Relaxed structures: Ba5TaN4F2

In Ba5TaN4F2, one N atom in 12 (4-fold site) was replaced by P or S. All runs used one cell of 36 atoms, in which the atoms and the lattice relaxed.

Ba5TaN4F2 (Cm), relaxed in r2SCAN:
{"group": "Cm", "cell": {"a": 6.353, "b": 10.401, "c": 7.93, "beta": 90.03}, "sites": [["Ba", "2a", 0.4867, 0.5, 0.0003], ["Ba", "4b", 0.013, 0.3222, 0.2754], ["Ba", "4b", 0.0136, 0.3222, 0.7244], ["F", "4b", 0.2369, 0.2363, 0], ["N", "2a", 0.3218, 0.5, 0.3003], ["N", "2a", 0.3224, 0.5, 0.7001], ["N", "4b", 0.1822, 0.1551, 0.4999], ["Ta", "2a", 0.0037, 0, 0.5001]]}

Ba5TaN4F2 (started in Cm), relaxed in PBEsol (doubtful: it relaxed to a cell whose proportions differ from the given one's by over 8%):
{"group": "Amm2", "cell": {"a": 7.842, "b": 10.284, "c": 6.289}, "sites": [["Ba", "2b", 0.5, 0, 0.008], ["Ba", "8f", 0.2245, 0.178, 0.4857], ["F", "4e", 0.5, 0.2316, 0.7663], ["N", "4c", 0.202, 0, 0.1796], ["N", "4d", 0, 0.1571, 0.8175], ["Ta", "2a", 0, 0, 0.9964]]}

Ba5TaN4F2 (Cm), relaxed in HSE06:
{"group": "Cm", "cell": {"a": 6.341, "b": 10.449, "c": 7.92, "beta": 90.08}, "sites": [["Ba", "2a", 0.4844, 0.5, 0.0004], ["Ba", "4b", 0.0147, 0.3224, 0.2768], ["Ba", "4b", 0.0155, 0.3223, 0.7229], ["F", "4b", 0.2337, 0.2353, 0.0001], ["N", "2a", 0.3214, 0.5, 0.3007], ["N", "2a", 0.3223, 0.5, 0.6994], ["N", "4b", 0.1829, 0.1545, 0.4999], ["Ta", "2a", 0.0043, 0, 0.5]]}

P substituting for N (4-fold site) in Ba5TaN4F2 (Cm), 1 in 12, relaxed in r2SCAN:
36
Lattice="8.055 5.2454 -3.3633 -8.055 5.2454 3.3633 7.8953 0 6.3338" pbc="T T T"
N 5.695 5.245 -2.191
Ba 5.837 3.419 -0.265
Ba 5.837 7.072 -0.265
Ba 2.199 3.332 -0.024
Ba 2.199 7.159 -0.024
F 7.915 2.769 1.668
F 7.915 7.722 1.668
F -0.112 2.925 1.843
F -0.112 7.566 1.843
N -3.816 3.624 1.992
N 3.861 3.626 2.037
N -3.816 6.867 1.992
N 3.861 6.865 2.037
Ba 5.617 1.878 2.917
Ba 5.617 8.612 2.917
Ta 11.959 5.245 3.036
Ta -3.798 5.245 3.055
Ta 3.934 5.245 3.167
Ba 0.015 5.245 3.319
Ba 7.991 5.245 3.271
Ba 2.038 2.049 3.358
Ba 2.038 8.441 3.358
N 5.582 5.245 4.203
N -2.336 5.245 4.292
N 10.431 5.245 4.252
P -5.808 5.245 4.439
N 2.431 5.245 4.451
F 7.889 2.423 4.774
F 7.889 8.068 4.774
N 3.925 1.627 5.268
N 3.925 8.864 5.268
Ba 5.742 3.408 6.183
Ba 5.742 7.083 6.183
Ba 2.152 3.381 6.467
Ba 2.152 7.11 6.467
Ba -0.524 5.245 9.335

P substituting for N (4-fold site) in Ba5TaN4F2 (Cm), 1 in 12, relaxed in PBEsol (doubtful: it relaxed to a cell whose proportions differ from the given one's by over 8%):
36
Lattice="7.963 5.1816 -3.3115 -7.963 5.1816 3.3115 7.8233 0 6.2798" pbc="T T T"
N 5.632 5.182 -2.153
Ba 5.78 3.378 -0.245
Ba 5.78 6.985 -0.245
Ba 2.2 3.274 -0.038
Ba 2.2 7.09 -0.038
F 7.825 2.79 1.678
F 7.825 7.574 1.678
F -0.107 2.911 1.809
F -0.107 7.452 1.809
N -3.789 3.547 1.974
N 3.848 3.566 2.015
N -3.789 6.816 1.974
N 3.848 6.798 2.015
Ba 5.564 1.847 2.902
Ba 5.564 8.516 2.902
Ta -3.751 5.182 3.016
Ta 11.82 5.182 3.03
Ta 3.908 5.182 3.14
Ba 0.02 5.182 3.243
Ba 7.913 5.182 3.203
Ba 2.027 2.039 3.316
Ba 2.027 8.324 3.316
N 5.548 5.182 4.193
N -2.283 5.182 4.253
N 10.295 5.182 4.252
P -5.733 5.182 4.415
N 2.394 5.182 4.408
F 7.818 2.377 4.742
F 7.818 7.986 4.742
N 3.869 1.632 5.225
N 3.869 8.731 5.225
Ba 5.682 3.35 6.128
Ba 5.682 7.013 6.128
Ba 2.135 3.345 6.388
Ba 2.135 7.018 6.388
Ba -0.477 5.182 9.237

P substituting for N (4-fold site) in Ba5TaN4F2 (Cm), 1 in 12, relaxed in HSE06:
36
Lattice="8.0716 5.2609 -3.3812 -8.0716 5.2609 3.3812 7.8942 0 6.3261" pbc="T T T"
N 5.708 5.261 -2.211
Ba 5.838 3.427 -0.31
Ba 5.838 7.094 -0.31
Ba 2.219 3.337 -0.028
Ba 2.219 7.185 -0.028
F 7.92 2.786 1.678
F 7.92 7.735 1.678
F -0.126 2.924 1.877
F -0.126 7.598 1.877
N -3.825 3.642 1.988
N 3.842 3.639 2.039
N -3.825 6.88 1.988
N 3.842 6.883 2.039
Ba 5.594 1.883 2.875
Ba 5.594 8.639 2.875
Ta -3.797 5.261 3.048
Ta 11.971 5.261 3.008
Ta 3.924 5.261 3.163
Ba 0.015 5.261 3.325
Ba 7.993 5.261 3.292
Ba 2.045 2.057 3.36
Ba 2.045 8.465 3.36
N 5.573 5.261 4.191
N 10.453 5.261 4.23
N -2.338 5.261 4.278
P -5.786 5.261 4.475
N 2.434 5.261 4.454
F 7.891 2.405 4.811
F 7.891 8.117 4.811
N 3.913 1.629 5.264
N 3.913 8.892 5.264
Ba 5.722 3.417 6.153
Ba 5.722 7.105 6.153
Ba 2.16 3.384 6.46
Ba 2.16 7.138 6.46
Ba -0.519 5.261 9.38

S substituting for N (4-fold site) in Ba5TaN4F2 (Cm), 1 in 12, relaxed in r2SCAN:
36
Lattice="8.0268 5.2092 -3.4291 -8.0268 5.2092 3.4291 7.811 0 6.3261" pbc="T T T"
Ba 7.978 5.209 -3.286
N 5.672 5.209 -2.256
Ba 5.811 3.416 -0.281
Ba 5.811 7.003 -0.281
Ba 2.188 3.276 -0.092
Ba 2.188 7.143 -0.092
F -0.059 2.717 1.653
F 7.781 2.742 1.717
F -0.059 7.701 1.653
F 7.781 7.676 1.717
N -3.701 3.6 1.974
N 3.772 3.593 2.006
N -3.701 6.818 1.974
N 3.772 6.825 2.006
Ba 5.458 1.813 2.87
Ba 5.458 8.606 2.87
Ta -3.74 5.209 3.012
Ta 11.833 5.209 3.008
Ba -0.055 5.209 3.061
Ta 3.832 5.209 3.133
Ba 7.89 5.209 3.157
Ba 1.934 2.085 3.465
Ba 1.934 8.333 3.465
N 5.485 5.209 4.15
N -2.223 5.209 4.266
N 10.323 5.209 4.271
N 2.288 5.209 4.395
F 7.768 2.186 4.763
F 7.768 8.233 4.763
S -5.297 5.209 4.914
N 3.772 1.626 5.315
N 3.772 8.793 5.315
Ba 5.667 3.314 6.119
Ba 5.667 7.104 6.119
Ba 2.063 3.411 6.516
Ba 2.063 7.007 6.516

S substituting for N (4-fold site) in Ba5TaN4F2 (Cm), 1 in 12, relaxed in PBEsol (doubtful: it relaxed to a cell whose proportions differ from the given one's by over 8%):
36
Lattice="7.9246 5.151 -3.3687 -7.9246 5.151 3.3687 7.737 0 6.2743" pbc="T T T"
Ba 7.884 5.151 -3.255
N 5.602 5.151 -2.209
Ba 5.747 3.373 -0.264
Ba 5.747 6.929 -0.264
Ba 2.193 3.227 -0.095
Ba 2.193 7.075 -0.095
F -0.054 2.73 1.63
F -0.054 7.572 1.63
F 7.685 2.769 1.72
F 7.685 7.532 1.72
N -3.697 3.529 1.941
N -3.697 6.773 1.941
N 3.756 3.537 1.992
N 3.756 6.765 1.992
Ba 5.417 1.776 2.851
Ba 5.417 8.526 2.851
Ta -3.684 5.151 2.961
Ba -0.042 5.151 2.991
Ta 11.685 5.151 3.014
Ta 3.81 5.151 3.114
Ba 7.811 5.151 3.121
Ba 1.926 2.069 3.414
Ba 1.926 8.233 3.414
N -2.163 5.151 4.222
N 5.455 5.151 4.151
N 10.182 5.151 4.283
N 2.26 5.151 4.359
F 7.716 2.183 4.758
S -5.214 5.151 4.846
F 7.716 8.119 4.758
N 3.716 1.626 5.267
N 3.716 8.675 5.267
Ba 5.601 3.267 6.064
Ba 5.601 7.035 6.064
Ba 2.037 3.38 6.435
Ba 2.037 6.922 6.435
